Relaxed structures: Mg2CaHgO4

Hydrostatic pressure was applied to Mg2CaHgO4. The atoms and the lattice relaxed at each pressure.

Mg2CaHgO4 (R3m), unstable to distortion according to a learned potential, relaxed in PBE+D3(BJ) (VASP):
{"group": "R3m", "cell": {"a": 3.192, "c": 31.866}, "sites": [["Ca", "3a", 0, 0, 0.2446], ["Hg", "3a", 0, 0, 0.0036], ["Mg", "3a", 0, 0, 0.496], ["Mg", "3a", 0, 0, 0.755], ["O", "3a", 0, 0, 0.1259], ["O", "3a", 0, 0, 0.388], ["O", "3a", 0, 0, 0.6206], ["O", "3a", 0, 0, 0.8663]]}

Mg2CaHgO4 (R3m), at 5 GPa, relaxed in PBE+D3(BJ) (VASP):
{"group": "R3m", "cell": {"a": 3.152, "c": 31.553}, "sites": [["Ca", "3a", 0, 0, 0.7556], ["Hg", "3a", 0, 0, 0.9963], ["Mg", "3a", 0, 0, 0.2448], ["Mg", "3a", 0, 0, 0.5041], ["O", "3a", 0, 0, 0.134], ["O", "3a", 0, 0, 0.3795], ["O", "3a", 0, 0, 0.6118], ["O", "3a", 0, 0, 0.874]]}

Mg2CaHgO4 (R3m), at 10 GPa, relaxed in PBE+D3(BJ) (VASP):
{"group": "R3m", "cell": {"a": 3.118, "c": 31.288}, "sites": [["Ca", "3a", 0, 0, 0.2442], ["Hg", "3a", 0, 0, 0.0038], ["Mg", "3a", 0, 0, 0.4958], ["Mg", "3a", 0, 0, 0.7554], ["O", "3a", 0, 0, 0.126], ["O", "3a", 0, 0, 0.3885], ["O", "3a", 0, 0, 0.6205], ["O", "3a", 0, 0, 0.8658]]}

Mg2CaHgO4 (R3m), at 15 GPa, relaxed in PBE+D3(BJ) (VASP):
{"group": "R3m", "cell": {"a": 3.087, "c": 31.06}, "sites": [["Ca", "3a", 0, 0, 0.2441], ["Hg", "3a", 0, 0, 0.0039], ["Mg", "3a", 0, 0, 0.4958], ["Mg", "3a", 0, 0, 0.7556], ["O", "3a", 0, 0, 0.126], ["O", "3a", 0, 0, 0.3887], ["O", "3a", 0, 0, 0.6204], ["O", "3a", 0, 0, 0.8655]]}

Mg2CaHgO4 (R3m), at 20 GPa, relaxed in PBE+D3(BJ) (VASP):
{"group": "R3m", "cell": {"a": 3.06, "c": 30.858}, "sites": [["Ca", "3a", 0, 0, 0.756], ["Hg", "3a", 0, 0, 0.996], ["Mg", "3a", 0, 0, 0.2443], ["Mg", "3a", 0, 0, 0.5043], ["O", "3a", 0, 0, 0.1347], ["O", "3a", 0, 0, 0.3796], ["O", "3a", 0, 0, 0.6111], ["O", "3a", 0, 0, 0.874]]}
